Relaxed structures: Cu2SnSiP4

The Cu and Si atoms of Cu2SnSiP4 were arranged in different patterns on the sites that they share. All patterns used one cell of 16 atoms with 6 of these sites, and the atoms and the lattice relaxed.

Cu2SnSiP4 (C2), relaxed in r2SCAN (VASP):
{"group": "C2", "cell": {"a": 7.599, "b": 10.681, "c": 5.369, "beta": 134.93}, "sites": [["Cu", "2a", 0, 0, 0], ["Cu", "2b", 0, 0.2497, 0.5], ["P", "4c", 0.2269, 0.8646, 0.4556], ["P", "4c", 0.2293, 0.1355, 0.0028], ["Si", "2b", 0, 0.7501, 0.5], ["Sn", "2a", 0, 0.4999, 0]]}

Cu2SnSiP4 (C2), relaxed in PBEsol (VASP):
{"group": "C2", "cell": {"a": 7.553, "b": 10.688, "c": 5.335, "beta": 134.93}, "sites": [["Cu", "2a", 0, 0.0001, 0], ["Cu", "2b", 0, 0.2498, 0.5], ["P", "4c", 0.2257, 0.1356, 0.9988], ["P", "4c", 0.2271, 0.8645, 0.4522], ["Si", "2b", 0, 0.7501, 0.5], ["Sn", "2a", 0, 0.4999, 0]]}

Cu2SnSiP4 (Fmm2), relaxed in r2SCAN (VASP):
{"group": "Fmm2", "cell": {"a": 7.407, "b": 7.425, "c": 11.21}, "sites": [["Cu", "8b", 0.25, 0.25, 0.2498], ["P", "8c", 0, 0.2294, 0.8675], ["P", "8d", 0.2296, 0, 0.1327], ["Si", "4a", 0, 0, 0.0001], ["Sn", "4a", 0, 0, 0.4999]]}

Cu2SnSiP4 (Fmm2), relaxed in PBEsol (VASP):
{"group": "Fmm2", "cell": {"a": 7.369, "b": 7.394, "c": 11.173}, "sites": [["Cu", "8b", 0.25, 0.25, 0.2497], ["P", "8c", 0, 0.2293, 0.866], ["P", "8d", 0.2297, 0, 0.1342], ["Si", "4a", 0, 0, 0.0002], ["Sn", "4a", 0, 0, 0.4999]]}

Cu2SnSiP4 (Ama2), relaxed in PBEsol (VASP):
{"group": "Ama2", "cell": {"a": 7.477, "b": 7.617, "c": 10.692}, "sites": [["Cu", "4a", 0, 0, 0.0016], ["Cu", "4b", 0.25, 0.2489, 0.7483], ["P", "4b", 0.25, 0.0383, 0.8919], ["P", "4b", 0.25, 0.4864, 0.8749], ["P", "8c", 0.0206, 0.2504, 0.614], ["Si", "4a", 0, 0, 0.5031], ["Sn", "4b", 0.25, 0.2772, 0.2523]]}

Cu2SnSiP4 (Aem2), relaxed in PBEsol (VASP):
{"group": "Aem2", "cell": {"a": 7.588, "b": 7.445, "c": 10.794}, "sites": [["Cu", "4a", 0, 0, 0.0049], ["Cu", "4c", 0.2578, 0.25, 0.7499], ["P", "4c", 0.0315, 0.25, 0.617], ["P", "4c", 0.4822, 0.25, 0.6163], ["P", "8d", 0.2449, 0.0232, 0.8861], ["Si", "4b", 0.5, 0, 0.4903], ["Sn", "4c", 0.2388, 0.25, 0.2493]]}
